Relaxed structures: Ti4CSb2

Films of Ti4CSb2 with (001) faces were cut to different thicknesses. Each has the bulk's composition, and bare surfaces. Indices refer to the conventional cell of the ordered crystal (I4/mmm). The in-plane lattice was held at the bulk's, and all atoms relaxed.

Ti4CSb2 (I4/mmm), relaxed in PBEsol:
{"group": "I4/mmm", "cell": {"a": 4.106, "c": 13.976}, "sites": [["C", "2a", 0, 0, 0], ["Sb", "4e", 0, 0, 0.3515], ["Ti", "4c", 0, 0.5, 0], ["Ti", "4e", 0, 0, 0.1512]]}

Ti4CSb2 (I4/mmm), relaxed in r2SCAN+SOC:
{"group": "I4/mmm", "cell": {"a": 4.143, "c": 14.111}, "sites": [["C", "2a", 0, 0, 0], ["Sb", "4e", 0, 0, 0.3514], ["Ti", "4c", 0, 0.5, 0], ["Ti", "4e", 0, 0, 0.1507]]}

The (001) surface of Ti4CSb2 (I4/mmm), 7.0 Å film, relaxed in r2SCAN:
7
Lattice="4.1424 0 0 0 4.1424 0 0 0 17.2251" pbc="T T F"
Sb 0 0 6.424
Ti 2.071 2.071 6.604
Ti 2.071 0 8.613
Ti 0 2.071 8.613
C 2.071 2.071 8.613
Ti 2.071 2.071 10.621
Sb 0 0 10.801

The (001) surface of Ti4CSb2 (I4/mmm), 7.0 Å film, relaxed in PBEsol:
7
Lattice="4.1056 0 0 0 4.1056 0 0 0 17.2251" pbc="T T F"
Sb 0 0 6.455
Ti 2.053 2.053 6.611
Ti 2.053 0 8.613
Ti 0 2.053 8.613
C 2.053 2.053 8.613
Ti 2.053 2.053 10.614
Sb 0 0 10.77

The (001) surface of Ti4CSb2 (I4/mmm), 7.0 Å film, relaxed in r2SCAN+SOC:
7
Lattice="4.1433 0 0 0 4.1433 0 0 0 17.2251" pbc="T T F"
Sb 0 0 6.426
Ti 2.072 2.072 6.604
Ti 2.072 0 8.613
Ti 0 2.072 8.613
C 2.072 2.072 8.613
Ti 2.072 2.072 10.621
Sb 0 0 10.799

The (001) surface of Ti4CSb2 (I4/mmm), 14.0 Å film, relaxed in r2SCAN:
14
Lattice="4.1424 0 0 0 4.1424 0 0 0 24.2129" pbc="T T F"
Sb 0 0 6.349
Ti 2.071 2.071 6.542
C 2.071 2.071 8.547
Ti 2.071 0 8.629
Ti 0 2.071 8.629
Sb 0 0 10.67
Ti 2.071 2.071 10.701
Ti 0 0 13.512
Sb 2.071 2.071 13.543
Ti 2.071 0 15.584
Ti 0 2.071 15.584
C 0 0 15.666
Ti 0 0 17.671
Sb 2.071 2.071 17.864

The (001) surface of Ti4CSb2 (I4/mmm), 14.0 Å film, relaxed in PBEsol:
14
Lattice="4.1056 0 0 0 4.1056 0 0 0 24.2129" pbc="T T F"
Sb 0 0 6.418
Ti 2.053 2.053 6.591
Ti 2.053 0 8.645
Ti 0 2.053 8.645
C 2.053 2.053 8.601
Sb 0 0 10.679
Ti 2.053 2.053 10.72
Ti 0 0 13.493
Sb 2.053 2.053 13.534
C 0 0 15.612
Ti 2.053 0 15.568
Ti 0 2.053 15.568
Ti 0 0 17.622
Sb 2.053 2.053 17.795

The (001) surface of Ti4CSb2 (I4/mmm), 14.0 Å film, relaxed in r2SCAN+SOC:
14
Lattice="4.1433 0 0 0 4.1433 0 0 0 24.2129" pbc="T T F"
Sb 0 0 6.353
Ti 2.072 2.072 6.545
C 2.072 2.072 8.549
Ti 2.072 0 8.63
Ti 0 2.072 8.63
Sb 0 0 10.67
Ti 2.072 2.072 10.7
Ti 0 0 13.513
Sb 2.072 2.072 13.542
Ti 2.072 0 15.583
Ti 0 2.072 15.583
C 0 0 15.664
Ti 0 0 17.668
Sb 2.072 2.072 17.86

The (001) surface of Ti4CSb2 (I4/mmm), 21.0 Å film, relaxed in r2SCAN:
21
Lattice="4.1424 0 0 0 4.1424 0 0 0 31.2008" pbc="T T F"
Sb 0 0 6.311
Ti 2.071 2.071 6.506
C 2.071 2.071 8.516
Ti 2.071 0 8.59
Ti 0 2.071 8.59
Sb 0 0 10.628
Ti 2.071 2.071 10.666
Ti 0 0 13.465
Sb 2.071 2.071 13.496
C 0 0 15.6
Ti 2.071 0 15.6
Ti 0 2.071 15.6
Ti 0 0 17.736
Sb 2.071 2.071 17.705
Ti 2.071 2.071 20.535
Sb 0 0 20.573
Ti 2.071 0 22.611
Ti 0 2.071 22.611
C 2.071 2.071 22.685
Ti 2.071 2.071 24.694
Sb 0 0 24.889

The (001) surface of Ti4CSb2 (I4/mmm), 21.0 Å film, relaxed in PBEsol:
21
Lattice="4.1056 0 0 0 4.1056 0 0 0 31.2008" pbc="T T F"
Sb 0 0 6.416
Ti 2.053 2.053 6.587
Ti 2.053 0 8.644
Ti 0 2.053 8.644
C 2.053 2.053 8.598
Sb 0 0 10.675
Ti 2.053 2.053 10.719
Ti 0 0 13.481
Sb 2.053 2.053 13.521
C 0 0 15.6
Ti 2.053 0 15.6
Ti 0 2.053 15.6
Ti 0 0 17.719
Sb 2.053 2.053 17.68
Sb 0 0 20.526
Ti 2.053 2.053 20.482
Ti 2.053 0 22.557
Ti 0 2.053 22.557
C 2.053 2.053 22.603
Ti 2.053 2.053 24.613
Sb 0 0 24.785

The (001) surface of Ti4CSb2 (I4/mmm), 21.0 Å film, relaxed in r2SCAN+SOC:
21
Lattice="4.1433 0 0 0 4.1433 0 0 0 31.2008" pbc="T T F"
Sb 0 0 6.316
Ti 2.072 2.072 6.51
C 2.072 2.072 8.518
Ti 2.072 0 8.59
Ti 0 2.072 8.59
Sb 0 0 10.63
Ti 2.072 2.072 10.665
Ti 0 0 13.468
Sb 2.072 2.072 13.497
C 0 0 15.6
Ti 2.072 0 15.6
Ti 0 2.072 15.6
Ti 0 0 17.733
Sb 2.072 2.072 17.703
Ti 2.072 2.072 20.536
Sb 0 0 20.571
Ti 2.072 0 22.61
Ti 0 2.072 22.61
C 2.072 2.072 22.683
Ti 2.072 2.072 24.691
Sb 0 0 24.885
